Relaxed structures: MgZn3O4

The outermost plane of Zn on both faces of a (010) film of MgZn3O4 was replaced by Co, Cu or Cd. The film has 16 atoms in its cell. They relaxed, at the in-plane lattice that an earlier step gave it.

A (010) film of MgZn3O4, about 8 Å thick ({110} on the underlying tetragonal axes), relaxed in PBE (VASP):
16
Lattice="7.8902 0 0 0 3.2919 0 0 0 19.8463" pbc="T T F"
O 3.924 1.646 6.444
Zn 0.004 0 6.681
Zn 5.314 1.646 7.682
Mg 2.588 1.646 7.838
O 1.454 0 7.932
O 6.443 0 7.936
O 3.923 1.646 9.363
Zn 0.021 0 9.464
Zn 3.966 0 10.382
O 7.868 1.646 10.483
O 2.498 0 11.91
O 5.399 0 11.914
Mg 6.533 1.646 12.009
Zn 1.369 1.646 12.164
Zn 3.95 0 13.166
O 7.869 1.646 13.402

A (010) film of MgZn3O4, about 8 Å thick ({110} on the underlying tetragonal axes), with Cu for the outermost Zn, spin-polarized, relaxed in PBE (VASP):
16
Lattice="7.8902 0 0 0 3.2919 0 0 0 19.9641" pbc="T T F"
O 3.914 1.646 6.499
Cu 0.007 0 6.93
Zn 5.32 1.646 7.713
Mg 2.581 1.646 7.904
O 1.504 0 8.04
O 6.378 0 8.016
O 3.923 1.646 9.417
Zn 0.045 0 9.55
Zn 3.991 0 10.414
O 7.868 1.646 10.547
O 2.432 0 11.948
O 5.449 0 11.924
Mg 6.526 1.646 12.06
Zn 1.375 1.646 12.251
Cu 3.952 0 13.034
O 7.859 1.646 13.465

A (010) film of MgZn3O4, about 8 Å thick ({110} on the underlying tetragonal axes), with Cd for the outermost Zn, relaxed in PBE (VASP):
16
Lattice="7.8902 0 0 0 3.2919 0 0 0 19.9641" pbc="T T F"
Cd 0.011 0 6.36
O 3.932 1.646 6.573
Zn 5.313 1.646 7.853
O 1.468 0 8.011
O 6.423 0 8.017
Mg 2.572 1.646 7.977
Zn 0.02 0 9.437
O 3.931 1.646 9.472
Zn 3.965 0 10.527
O 7.876 1.646 10.492
O 2.478 0 11.948
O 5.413 0 11.953
Mg 6.517 1.646 11.987
Zn 1.367 1.646 12.111
O 7.877 1.646 13.391
Cd 3.956 0 13.604
